Computed properties of Ta2VFe3 (R-3m)

The starting structure is a calculated one from the Alexandria database (agm005845348).

How was it computed?
Structure relaxed by PBEsol in the program VASP. Relaxed separately: the machine-learned potential SevenNet-0.

Computing times, on virtual CPUs of a shared AMD EPYC server
Method | k-points | One run
PBEsol (VASP) | 9×9×9 | not given
r2SCAN (our DFT code) | 9×9×9 | 85 s on 1 CPU
SevenNet-0 | n/a | under 1 s on 1 CPU
PBEsol+DMFT (w2dynamics) | 12×12×12 | not given
One run is the wall time to compute the 6-atom cell from scratch, at fixed geometry with those k-points, plus any analysis of its bands, orbitals and charges, which differs between methods. DMFT's k-points and times are for primitive cells, which can have fewer atoms, and one run covers its bands and all the iterations of its loop.

The anisotropy is the energy with the spins across an axis, as a mean over such directions, less that with them along it. Here that axis is the crystal's main axis of symmetry. It is the spin-orbit part alone, with no dipolar or shape energy, for a perfectly ordered crystal at 0 K, from the magnetic force theorem on a finer k-mesh than the one listed (in the first method, 16×16×16). In tests on 17 metals, PBEsol gave the measured sign for 16, but came within a factor of two for only 10. Bulk Ta2VFe3 was computed with parallel spins. At its relaxed geometry under PBEsol, one antiparallel start ends within 15 meV per magnetic atom, so the true order is left open.

What does the calculation predict?
Method | Formation energy (eV/atom) | Spin moment per atom (μB) | Volume per atom (Å³) | Magnetocrystalline anisotropy (positive for an easy axis), in meV/atom
PBEsol | −0.276 | 0.35 | 12.88 | 0.195
SevenNet-0 | −0.276 | n/a | 13.36 | n/a

It has no band gap in PBEsol, and the states at the Fermi level are mainly Fe d and Ta d. In our DFT code, PBEsol gives a magnetocrystalline anisotropy (positive for an easy axis) of 0.220 meV/atom. LDA in our DFT code disagrees on the spin moment per atom, giving 0.00 μB. The hybrid HSE06 in our DFT code has no result, as its electronic state failed the program's own checks. Dynamical mean-field theory (PBEsol+DMFT in w2dynamics; U = 6.6 eV and J = 0.82 eV on Fe d; U = 4.9 eV and J = 0.64 eV on V d) describes the paramagnet at 600 K. Such results depend on U and J. The paramagnet is a Fermi liquid. It has a mass enhancement of 1.4 and no large unscreened d moment.

What has been measured?
A sample of this composition has been made, with a cell that fits P63/mmc (Brando et al., 2016).

What is known of its stability?
At 0 K, PBEsol in our DFT code finds no imaginary vibration at the zone centre.

Where are the atoms?
The crystal is trigonal, R-3m (No. 166, hexagonal axes), with a = 4.867 Å, c = 11.307 Å. Its sites are V 3a (0, 0, 0); Fe 9d (0, 1/2, 1/2); Ta 6c (0, 0, 0.3740).